Relaxed structures: LaPd2Al3

The amount of In in LaPd2Al3 was varied, by putting it in place of one Al atom in cells of 36, 18 and 12 atoms. In each cell the atoms and the lattice relaxed.

LaPd2Al3 (P6/mmm), relaxed in HSE06 (VASP):
{"group": "P6/mmm", "cell": {"a": 5.501, "c": 4.249}, "sites": [["Al", "3g", 0, 0.5, 0.5], ["La", "1a", 0, 0, 0], ["Pd", "2c", "1/3", "2/3", 0]]}

In substituting for Al in LaPd2Al3 (P6/mmm), 5.56% In, relaxed in r2SCAN (VASP):
{"group": "C2/m", "cell": {"a": 16.48, "b": 9.591, "c": 10.155, "beta": 122.74}, "sites": [["Al", "2b", 0, 0.5, 0], ["Al", "4e", 0.25, 0.25, 0], ["Al", "4f", 0.25, 0.25, 0.5], ["Al", "4i", 0.1662, 0, 0.9993], ["Al", "4i", 0.1692, 0.5, 0.5], ["Al", "8j", 0.0835, 0.25, 0.0021], ["Al", "8j", 0.0837, 0.2563, 0.5], ["In", "2c", 0, 0, 0.5], ["La", "4i", 0.0827, 0, 0.2493], ["La", "4i", 0.0834, 0.5, 0.75], ["La", "4i", 0.2495, 0, 0.7497], ["Pd", "8j", 0.0835, 0.3344, 0.2498], ["Pd", "8j", 0.0857, 0.1771, 0.7577], ["Pd", "8j", 0.2496, 0.1658, 0.2499]]}

In substituting for Al in LaPd2Al3 (P6/mmm), 5.56% In, relaxed in PBEsol (VASP):
{"group": "C2/m", "cell": {"a": 16.381, "b": 9.535, "c": 10.081, "beta": 122.79}, "sites": [["Al", "2b", 0, 0.5, 0], ["Al", "4e", 0.25, 0.25, 0], ["Al", "4f", 0.25, 0.25, 0.5], ["Al", "4i", 0.166, 0, 0.9986], ["Al", "4i", 0.1693, 0.5, 0.5], ["Al", "8j", 0.0835, 0.25, 0.0023], ["Al", "8j", 0.0836, 0.256, 0.5001], ["In", "2c", 0, 0, 0.5], ["La", "4i", 0.0828, 0, 0.2497], ["La", "4i", 0.0835, 0.5, 0.7501], ["La", "4i", 0.2493, 0, 0.7495], ["Pd", "8j", 0.0834, 0.3345, 0.2498], ["Pd", "8j", 0.0854, 0.1773, 0.7569], ["Pd", "8j", 0.2496, 0.1655, 0.2498]]}

In substituting for Al in LaPd2Al3 (P6/mmm), 11.1% In, relaxed in r2SCAN (VASP):
{"group": "C2/m", "cell": {"a": 10.18, "b": 9.663, "c": 6.964, "beta": 95.42}, "sites": [["Al", "4e", 0.25, 0.25, 0], ["Al", "4i", 0.1695, 0.5, 0.837], ["Al", "8j", 0.0815, 0.2564, 0.6677], ["In", "2c", 0, 0, 0.5], ["La", "2a", 0, 0, 0], ["La", "4i", 0.1666, 0.5, 0.3345], ["Pd", "4g", 0, 0.3353, 0], ["Pd", "8j", 0.1716, 0.1764, 0.328]]}

In substituting for Al in LaPd2Al3 (P6/mmm), 11.1% In, relaxed in PBEsol (VASP):
{"group": "C2/m", "cell": {"a": 10.102, "b": 9.607, "c": 6.916, "beta": 95.33}, "sites": [["Al", "4e", 0.25, 0.25, 0], ["Al", "4i", 0.1701, 0.5, 0.8368], ["Al", "8j", 0.0813, 0.256, 0.6678], ["In", "2c", 0, 0, 0.5], ["La", "2a", 0, 0, 0], ["La", "4i", 0.1669, 0.5, 0.3344], ["Pd", "4g", 0, 0.3357, 0], ["Pd", "8j", 0.1713, 0.1766, 0.3289]]}

In substituting for Al in LaPd2Al3 (P6/mmm), 16.7% In, relaxed in r2SCAN (VASP):
{"group": "Cmmm", "cell": {"a": 5.485, "b": 9.732, "c": 8.607}, "sites": [["Al", "2c", 0, 0.5, 0.5], ["Al", "4e", 0.25, 0.25, 0], ["Al", "4f", 0.25, 0.25, 0.5], ["In", "2b", 0, 0.5, 0], ["La", "4k", 0, 0, 0.252], ["Pd", "8n", 0, 0.3241, 0.2571]]}

In substituting for Al in LaPd2Al3 (P6/mmm), 16.7% In, relaxed in PBEsol (VASP):
{"group": "Cmmm", "cell": {"a": 5.45, "b": 9.673, "c": 8.536}, "sites": [["Al", "2c", 0, 0.5, 0.5], ["Al", "4e", 0.25, 0.25, 0], ["Al", "4f", 0.25, 0.25, 0.5], ["In", "2b", 0, 0.5, 0], ["La", "4k", 0, 0, 0.2516], ["Pd", "8n", 0, 0.3242, 0.2566]]}

In substituting for Al in LaPd2Al3 (P6/mmm), 16.7% In, relaxed in HSE06 (VASP):
{"group": "Cmmm", "cell": {"a": 5.492, "b": 9.727, "c": 8.596}, "sites": [["Al", "2c", 0, 0.5, 0.5], ["Al", "4e", 0.25, 0.25, 0], ["Al", "4f", 0.25, 0.25, 0.5], ["In", "2b", 0, 0.5, 0], ["La", "4k", 0, 0, 0.2524], ["Pd", "8n", 0, 0.3251, 0.2569]]}
